Relaxed structures: GeSb2Se2Te2

One point defect at a time was put into GeSb2Se2Te2: Sb-on-Se antisite (next to 3 Ge); Te vacancy (next to 6 Sb). The perfect cell has 28 atoms. Its lattice was held, and the atoms relaxed.

A neutral Sb-on-Se antisite (next to 3 Ge) in GeSb2Se2Te2 (R3m), 28-atom cell, relaxed in rev-vdW-DF2 (VASP):
{"group": "R3m", "cell": {"a": 8.294, "c": 40.104}, "sites": [["Ge", "3a", 0, 0, 0.4344], ["Ge", "9b", 0.0077, 0.5038, 0.4369], ["Sb", "3a", 0, 0, 0.1388], ["Sb", "3a", 0, 0, 0.5622], ["Sb", "3a", 0, 0, 0.9977], ["Sb", "9b", 0.0007, 0.5004, 0.5671], ["Sb", "9b", 0.1667, 0.3333, 0.3378], ["Se", "3a", 0, 0, 0.8629], ["Se", "9b", 0.0038, 0.5019, 0.8609], ["Se", "9b", 0.1692, 0.3385, 0.4661], ["Te", "3a", 0, 0, 0.2856], ["Te", "3a", 0, 0, 0.7166], ["Te", "9b", 0.0054, 0.5027, 0.2841], ["Te", "9b", 0.006, 0.503, 0.7144]]}

A neutral Te vacancy (next to 6 Sb) in GeSb2Se2Te2 (R3m), 28-atom cell, relaxed in rev-vdW-DF2 (VASP):
27
Lattice="-8.294 0 0 -4.147 -7.1828 0 4.147 -2.3943 13.3681" pbc="T T T"
Sb -12.198 -7.105 0.046
Sb -8.567 -7.105 0.046
Te -6.236 -6.023 1.943
Te -8.314 -2.375 1.933
Te -4.157 -2.375 1.933
Sb -6.236 -1.024 3.851
Sb -8.348 -4.868 4.033
Sb -4.123 -4.868 4.033
Sb -2.089 -1.219 4.071
Se -6.236 -3.596 5.372
Se -8.308 -7.186 5.56
Se -4.163 -7.186 5.56
Se -2.089 -3.604 5.586
Se -6.236 -5.963 8.05
Se -4.176 -2.389 8.014
Se -0.001 -2.389 8.014
Se -2.089 -5.971 8.066
Ge -6.236 -8.383 9.24
Ge -2.089 -8.354 9.218
Ge -4.201 -4.768 9.307
Ge 0.024 -4.768 9.307
Te -4.138 -7.213 11.436
Te -0.04 -7.213 11.436
Te -2.089 -3.622 11.464
Te 2.058 -3.532 11.64
Sb -6.236 -6.04 13.146
Sb -2.089 -6.02 13.326
